Crystal record: TiRu2PtAl2 (Cmmm)

TiRu2PtAl2 was derived from TiRu2RhAl2 (Cmmm; itself made from RuAl by substitution) by replacing Rh by Pt.

Method
The DFT code relaxed the cell in r2SCAN, with the DFT code's soft PAW datasets, plane waves to 500 eV, Gaussian smearing of 0.1 eV. A copy was also relaxed with the hybrid HSE06, PBEsol and the machine-learned potential PET-OMAD-S.

Computing times, on virtual CPUs of a shared Intel Xeon server
Method | k-points | One run
r2SCAN | 9×9×12 | 1.8 min on 1 CPU
PBEsol | 9×9×12 | 86 s on 1 CPU
r2SCAN+SOC | 9×9×12 | 2.3 min on 2 CPUs
HSE06 | 9×9×11 | 60 s on 8 CPUs
PET-OMAD-S | n/a | under 1 s on 1 CPU
One run is the wall time to compute the 6-atom cell from scratch, at fixed geometry with those k-points, plus any analysis of its bands, orbitals and charges, which differs between methods.

Properties
Property | r2SCAN | HSE06 | PBEsol | PET-OMAD-S
Formation energy (eV/atom) | −0.965 | −1.108 | −0.875 | −0.863
Volume per atom (Å³) | 13.92 | 13.77 | 13.77 | 13.75
Bulk modulus (GPa) | n/a | n/a | 223 | 204
Shear modulus (GPa) | n/a | n/a | 118 | 108
Debye temperature from elasticity (K) | n/a | n/a | 474 | 453
Highest TO phonon at Γ (cm⁻¹) | n/a | n/a | 352 | 342

It has no band gap in r2SCAN. It has none in HSE06 either.

Stability
At 0 K, PBEsol finds no imaginary vibration at the zone centre.

Structure
The crystal is orthorhombic (Cmmm). Its primitive cell in JSON:
{"lattice_angstrom": [[2.1398, -6.2596, 0.0], [2.1398, 6.2596, 0.0], [0.0, 0.0, 3.1168]], "species": ["Al", "Al", "Ti", "Ru", "Ru", "Pt"], "fractional": [[0.6714, 0.3286, 0.0], [0.3286, 0.6714, 0.0], [0.0, 0.0, 0.0], [0.1639, 0.8361, 0.5], [0.8361, 0.1639, 0.5], [0.5, 0.5, 0.5]]}